Relaxed structures: In2Ga2SSe3

One point defect at a time was put into In2Ga2SSe3: Se-on-S antisite (next to 3 Ga); Ga vacancy (next to 1 Ga, 2 S and 1 Se). The perfect cell has 32 atoms. Its lattice was held, and the atoms relaxed.

In2Ga2SSe3 (Pm), relaxed in r2SCAN+D3(BJ):
{"group": "Pm", "cell": {"a": 6.668, "b": 3.839, "c": 16.372, "beta": 90.07}, "sites": [["Ga", "1a", 0.6616, 0, 0.4137], ["Ga", "1b", 0.1627, 0.5, 0.5745], ["Ga", "1b", 0.1675, 0.5, 0.4238], ["Ga", "1b", 0.4948, 0.5, 0.087], ["In", "1a", 0.0049, 0, 0.9126], ["In", "1a", 0.0062, 0, 0.0813], ["In", "1a", 0.6711, 0, 0.5716], ["In", "1b", 0.4948, 0.5, 0.9261], ["S", "1a", 0.3276, 0, 0.3633], ["S", "1b", 0.1748, 0.5, 0.8436], ["Se", "1a", 0.3198, 0, 0.6439], ["Se", "1a", 0.6554, 0, 0.1553], ["Se", "1a", 0.6583, 0, 0.8399], ["Se", "1b", 0.1814, 0.5, 0.1635], ["Se", "1b", 0.836, 0.5, 0.3481], ["Se", "1b", 0.8498, 0.5, 0.6517]]}

In2Ga2SSe3 (Pm), relaxed in rVV10:
{"group": "Pm", "cell": {"a": 6.824, "b": 3.929, "c": 16.264, "beta": 90.06}, "sites": [["Ga", "1a", 0.1635, 0, 0.5765], ["Ga", "1a", 0.1683, 0, 0.4219], ["Ga", "1a", 0.4955, 0, 0.0885], ["Ga", "1b", 0.6607, 0.5, 0.4117], ["In", "1a", 0.4952, 0, 0.9236], ["In", "1b", 0.0046, 0.5, 0.9106], ["In", "1b", 0.0059, 0.5, 0.0835], ["In", "1b", 0.6699, 0.5, 0.5737], ["S", "1a", 0.1743, 0, 0.8405], ["S", "1b", 0.3278, 0.5, 0.3598], ["Se", "1a", 0.1818, 0, 0.1671], ["Se", "1a", 0.8357, 0, 0.3443], ["Se", "1a", 0.8496, 0, 0.6552], ["Se", "1b", 0.3196, 0.5, 0.6484], ["Se", "1b", 0.6553, 0.5, 0.1591], ["Se", "1b", 0.6588, 0.5, 0.8355]]}

A neutral Se-on-S antisite (next to 3 Ga) in In2Ga2SSe3 (Pm), 32-atom cell, relaxed in r2SCAN+D3(BJ):
32
Lattice="0 -7.6782 0 6.6683 -3.8391 0.0041 0.01 3.8391 16.3724" pbc="T T T"
In 6.629 -7.678 1.328
In 6.629 -3.839 1.317
Ga 3.37 -5.757 1.419
Ga 3.37 -1.921 1.419
Se 2.297 -7.678 2.532
Se 2.3 -3.839 2.541
Se 5.464 -9.602 2.667
Se 5.464 -5.754 2.667
Se 1.09 -5.758 5.713
Se 1.09 -1.92 5.713
Se 4.488 -7.678 5.831
S 4.488 -3.839 5.964
Ga 2.257 -3.839 6.794
Ga 2.213 0 6.794
Ga 5.571 -5.725 6.966
Ga 5.571 -1.953 6.966
Ga 5.595 -5.75 9.427
In 2.2 -3.839 9.379
Ga 5.595 -1.928 9.427
In 2.191 0 9.375
Se 4.543 -7.678 10.545
Se 4.541 -3.839 10.571
Se 1.01 -1.921 10.694
Se 1.01 1.921 10.694
Se 2.293 -3.839 13.747
Se 2.289 0 13.746
S 5.511 -5.757 13.807
S 5.511 -1.921 13.807
In 6.647 -7.678 14.931
In 6.647 -3.839 14.938
In 3.38 -5.76 15.159
In 3.38 -1.918 15.159

A neutral Se-on-S antisite (next to 3 Ga) in In2Ga2SSe3 (Pm), 32-atom cell, relaxed in rVV10:
32
Lattice="0 -7.8586 0 6.8236 -3.9293 0.0035 0.0089 3.9293 16.2639" pbc="T T T"
In 6.79 -3.929 1.338
In 6.79 -7.859 1.355
Ga 3.446 -5.892 1.436
Ga 3.446 -1.967 1.436
Se 2.352 -7.859 2.575
Se 2.357 -3.929 2.588
Se 5.593 -9.83 2.705
Se 5.593 -5.887 2.705
Se 1.114 -5.894 5.614
Se 1.114 -1.964 5.614
Se 4.589 -7.859 5.725
S 4.59 -3.929 5.869
Ga 2.313 -3.929 6.718
Ga 2.266 0 6.717
Ga 5.692 -5.858 6.888
Ga 5.692 -2.001 6.888
In 2.247 0 9.348
Ga 5.717 -5.885 9.397
In 2.257 -3.929 9.353
Ga 5.717 -1.974 9.397
Se 4.648 -7.859 10.546
Se 4.645 -3.929 10.573
Se 1.032 -1.967 10.681
Se 1.032 1.967 10.681
Se 2.343 -3.929 13.586
Se 2.339 0 13.585
S 5.642 -5.891 13.665
S 5.642 -1.967 13.665
In 6.803 -7.859 14.795
In 6.803 -3.929 14.808
In 3.455 -5.896 15.02
In 3.455 -1.963 15.02

A neutral Ga vacancy (next to 1 Ga, 2 S and 1 Se) in In2Ga2SSe3 (Pm), 32-atom cell, spin-polarized, relaxed in r2SCAN+D3(BJ):
31
Lattice="0 -7.6782 0 6.6683 -3.8391 0.0041 0.01 3.8391 16.3724" pbc="T T T"
In 6.609 -7.679 1.38
In 6.609 -3.839 1.38
Ga 3.371 -5.759 1.469
Ga 3.372 -1.92 1.463
Se 2.29 -7.682 2.567
Se 2.29 -3.835 2.567
Se 5.453 -9.598 2.726
Se 5.457 -5.759 2.732
Se 1.117 -5.759 5.69
Se 0.979 -1.92 5.868
S 4.549 -7.637 6.016
S 4.549 -3.881 6.016
Ga 2.365 -3.747 6.457
Ga 2.365 -0.092 6.457
Ga 5.428 -1.92 6.729
In 2.149 -3.903 9.096
In 2.149 0.064 9.096
Ga 5.67 -1.92 9.217
Ga 5.567 -5.759 10.323
Se 4.445 -3.723 10.532
Se 4.445 -0.116 10.532
Se 1.026 -5.759 10.583
Se 1.202 -1.92 10.649
S 5.516 -5.759 13.816
Se 2.281 -3.84 13.783
S 5.512 -1.92 13.837
Se 2.281 0.001 13.783
In 6.641 -7.682 14.984
In 6.641 -3.835 14.984
In 3.378 -5.759 15.193
In 3.379 -1.92 15.199

A neutral Ga vacancy (next to 1 Ga, 2 S and 1 Se) in In2Ga2SSe3 (Pm), 32-atom cell, spin-polarized, relaxed in rVV10 (doubtful):
31
Lattice="0 -7.8586 0 6.8236 -3.9293 0.0035 0.0089 3.9293 16.2639" pbc="T T T"
In 6.759 -7.861 1.392
In 6.759 -3.927 1.392
Ga 3.448 -5.894 1.469
Ga 3.451 -1.965 1.474
Se 2.339 -7.861 2.59
Se 2.339 -3.927 2.59
Se 5.58 -9.823 2.761
Se 5.583 -5.894 2.764
Se 1.151 -5.894 5.591
Se 1.014 -1.965 5.695
S 4.655 -7.821 5.917
S 4.655 -3.967 5.917
Ga 2.423 -3.818 6.368
Ga 2.423 -0.112 6.368
Ga 5.545 -1.965 6.641
In 2.205 -3.987 9.066
In 2.205 0.057 9.066
Ga 5.796 -1.965 9.195
Ga 5.689 -5.894 10.516
Se 1.054 -5.894 10.571
Se 4.532 -3.788 10.568
Se 4.532 -0.141 10.568
Se 1.251 -1.965 10.683
S 5.647 -5.894 13.64
Se 2.33 -3.933 13.606
Se 2.33 0.004 13.606
S 5.644 -1.965 13.673
In 6.798 -7.867 14.83
In 6.798 -3.92 14.83
In 3.447 -5.894 15.038
In 3.456 -1.965 15.038
